Relaxed structures: LiOsO3

Films of LiOsO3 with (11-20) faces were cut to different thicknesses. Each has the bulk's composition, and bare surfaces. Indices refer to the conventional cell of the ordered crystal (R-3c). The in-plane lattice was held at the bulk's, and all atoms relaxed.

LiOsO3 (R-3c), relaxed in PBEsol:
{"group": "R-3c", "cell": {"a": 5.091, "c": 13.003}, "sites": [["Li", "6a", 0, 0, 0.25], ["O", "18e", 0, 0.3737, 0.25], ["Os", "6b", 0, 0, 0]]}

The (11-20) surface of LiOsO3 (R-3c), 5.1 Å film, relaxed in PBEsol:
20
Lattice="7.3047 -0.0061 0 -0.2047 5.2346 0 0 0 17.4472" pbc="T T F"
O 3.03 1.33 6.323
O 0.417 3.902 6.323
O 5.376 2.613 6.995
Li 1.826 -0.002 7.204
Li 5.479 -0.005 7.186
Os 3.544 2.502 7.529
Os -0.097 2.729 7.529
O 6.844 0.88 8.218
O 1.724 2.616 8.217
O 3.908 4.346 8.218
O 1.826 -0.002 9.23
O 4.011 1.729 9.229
O 6.742 3.497 9.229
Os 0.006 0.112 9.918
Os 3.442 5.119 9.918
Li 1.724 2.616 10.243
Li 5.376 2.613 10.261
O 5.479 -0.005 10.453
O 0.52 1.284 11.124
O 2.928 3.947 11.124

The (11-20) surface of LiOsO3 (R-3c), 5.1 Å film, relaxed in r2SCAN:
20
Lattice="7.3151 -0.0211 0 -0.2157 5.2491 0 0 0 17.4472" pbc="T T F"
O 3.009 1.334 6.326
O 0.433 3.905 6.326
O 5.379 2.609 6.991
Li 1.829 -0.005 7.238
Li 5.486 -0.016 7.224
Os 3.541 2.504 7.512
Os -0.099 2.735 7.512
O 6.866 0.876 8.225
O 1.721 2.619 8.227
O 3.891 4.342 8.225
O 1.829 -0.005 9.22
O 3.999 1.717 9.222
O 6.758 3.5 9.222
Os 0.008 0.111 9.936
Os 3.433 5.128 9.936
Li 1.721 2.619 10.209
Li 5.379 2.609 10.224
O 5.486 -0.016 10.456
O 0.541 1.28 11.121
O 2.901 3.959 11.121

The (11-20) surface of LiOsO3 (R-3c), 7.6 Å film, relaxed in PBEsol:
30
Lattice="7.3047 -0.0061 0 -0.2047 5.2346 0 0 0 19.9934" pbc="T T F"
O 2.98 1.433 6.21
O 0.468 3.798 6.21
O 5.376 2.613 6.988
Li 1.826 -0.002 7.243
Li 5.479 -0.005 7.374
Os 3.555 2.486 7.486
Os -0.107 2.746 7.486
O 1.724 2.616 8.138
O 6.843 0.902 8.297
O 3.909 4.323 8.297
O 3.986 1.695 9.162
O 6.766 3.531 9.162
O 1.826 -0.002 9.357
Os 0 0 9.997
Os 3.652 -0.003 9.997
Li 1.724 2.616 9.969
Li 5.376 2.613 10.024
O 5.479 -0.005 10.636
O 0.334 1.698 10.831
O 3.114 3.534 10.831
O 3.191 0.905 11.697
O 0.257 4.326 11.697
O 5.376 2.613 11.856
Os -0.098 2.489 12.507
Os 3.545 2.743 12.507
Li 1.826 -0.002 12.619
Li 5.479 -0.005 12.751
O 1.724 2.616 13.005
O 6.632 1.43 13.783
O 4.12 3.795 13.783

The (11-20) surface of LiOsO3 (R-3c), 7.6 Å film, relaxed in r2SCAN:
30
Lattice="7.3151 -0.0211 0 -0.2157 5.2491 0 0 0 19.9934" pbc="T T F"
O 2.966 1.416 6.245
O 0.476 3.822 6.245
O 5.379 2.609 6.973
Li 1.829 -0.005 7.288
Li 5.486 -0.016 7.365
Os 3.552 2.491 7.49
Os -0.11 2.748 7.49
O 1.721 2.619 8.169
O 6.862 0.891 8.277
O 3.895 4.326 8.277
O 3.995 1.688 9.152
O 6.762 3.529 9.152
O 1.829 -0.005 9.368
Os 0 0 9.997
Os 3.658 -0.011 9.997
Li 1.721 2.619 9.984
Li 5.379 2.609 10.009
O 5.486 -0.016 10.625
O 0.337 1.699 10.841
O 3.104 3.54 10.841
O 3.204 0.902 11.716
O 0.238 4.337 11.716
O 5.379 2.609 11.824
Os 7.21 2.48 12.503
Os 3.547 2.737 12.503
Li 1.829 -0.005 12.629
Li 5.486 -0.016 12.706
O 1.721 2.619 13.021
O 6.623 1.406 13.748
O 4.134 3.812 13.748

The (11-20) surface of LiOsO3 (R-3c), 10.2 Å film, relaxed in PBEsol:
40
Lattice="7.3047 -0.0061 0 -0.2047 5.2346 0 0 0 22.5396" pbc="T T F"
O 2.956 1.459 6.219
O 0.492 3.772 6.219
O 5.376 2.613 6.974
Li 1.826 -0.002 7.217
Li 5.479 -0.005 7.39
Os 3.553 2.495 7.499
Os -0.105 2.737 7.499
O 1.724 2.616 8.176
O 6.85 0.899 8.29
O 3.903 4.326 8.29
O 4.027 1.664 9.128
O 6.725 3.562 9.128
O 1.826 -0.002 9.313
Os 0.024 0.018 9.982
Li 1.724 2.616 10.029
Os 3.424 5.214 9.982
Li 5.376 2.613 10.103
O 5.479 -0.005 10.572
O 0.365 1.666 10.904
O 3.083 3.565 10.904
O 3.185 0.948 11.635
O 0.262 4.283 11.635
O 5.376 2.613 11.967
Li 5.479 -0.005 12.436
Li 1.826 -0.002 12.51
Os -0.079 2.635 12.558
Os 3.526 2.597 12.558
O 1.724 2.616 13.227
O 6.828 0.944 13.412
O 3.925 4.281 13.412
O 4.005 1.709 14.25
O 6.747 3.517 14.25
O 1.826 -0.002 14.363
Os -0.003 0.119 15.041
Os 3.45 5.112 15.041
Li 5.376 2.613 15.149
Li 1.724 2.616 15.323
O 5.479 -0.005 15.565
O 0.594 1.155 16.32
O 2.853 4.077 16.32
